Ti4Ta3NbC8 (C2/m)

The starting structure is that of TiTaC2 (R-3m), with 1/4 of the Ta replaced by Nb in one ordered arrangement.

How was it computed?
Structure relaxed by r2SCAN in our DFT code. Relaxed separately: PBEsol (our DFT code), the machine-learned potential PET-OMat-S and the hybrid HSEsol (our DFT code).

Computing times, on virtual CPUs of a shared AMD EPYC server
Method | k-points | One run
r2SCAN (our DFT code) | 10×6×3 | 1.7 min on 1 CPU
r2SCAN (VASP) | 10×6×3 | not given
PBEsol (our DFT code) | 10×6×3 | 65 s on 1 CPU
SCAN+rVV10 (VASP) | 10×6×3 | not given
r2SCAN+SOC (our DFT code) | 10×6×3 | 71 s on 6 CPUs
HSEsol (our DFT code) | 10×6×3 | 88 s on 6 CPUs
HSE06 (our DFT code) | 10×6×3 | 77 s on 6 CPUs
PET-OMat-S | n/a | under 1 s on 1 CPU
One run is the wall time to compute the 16-atom cell from scratch, at fixed geometry with those k-points, plus any analysis of its bands, orbitals and charges, which differs between methods.

The formation energy's elemental references include diamond-cubic C. HSEsol tends to make a metal's bands too wide and its moments too large, so a GGA is often nearer to measurement. HSEsol is HSE06's screened hybrid on PBEsol in place of PBE. The density of states is a broadened average over interpolated bands, and can be 20% or more from the value at the Fermi level itself.

Where are the atoms?
The crystal is monoclinic (C2/m). Its primitive cell in fractional coordinates:
a, b, c = 3.115, 5.399, 10.301 Å; α, β, γ = 94.99°, 98.7°, 90°
C 0.1869 0.5625 0.3738
C 0.5635 0.6862 0.1271
C 0.4365 0.3138 0.8729
C 0.8131 0.4375 0.6262
C 0.6868 0.0621 0.3736
C 0.0639 0.1895 0.1278
C 0.9361 0.8105 0.8722
C 0.3132 0.9379 0.6264
Ti 0.3752 0.6254 0.7503
Ti 0.6248 0.3746 0.2497
Ti 0.8752 0.125 0.7504
Ti 0.1248 0.875 0.2496
Nb 0.5 0 0
Ta 0.75 0.7501 0.5001
Ta 0 0.5 0
Ta 0.25 0.2499 0.4999

What does the calculation predict?
Formation energy (eV/atom): r2SCAN gives −0.942, PBEsol gives −0.850, PET-OMat-S gives −0.798
Bulk modulus (GPa): PBEsol gives 300, PET-OMat-S gives 272
Density of states within 0.4 eV of E_F (states/eV per atom): r2SCAN gives 0.29, PBEsol gives 0.30, HSEsol gives 0.24
Shear modulus (GPa): PBEsol gives 219, PET-OMat-S gives 179

What is known of its stability?
At 0 K, PBEsol finds no imaginary vibration at the zone centre.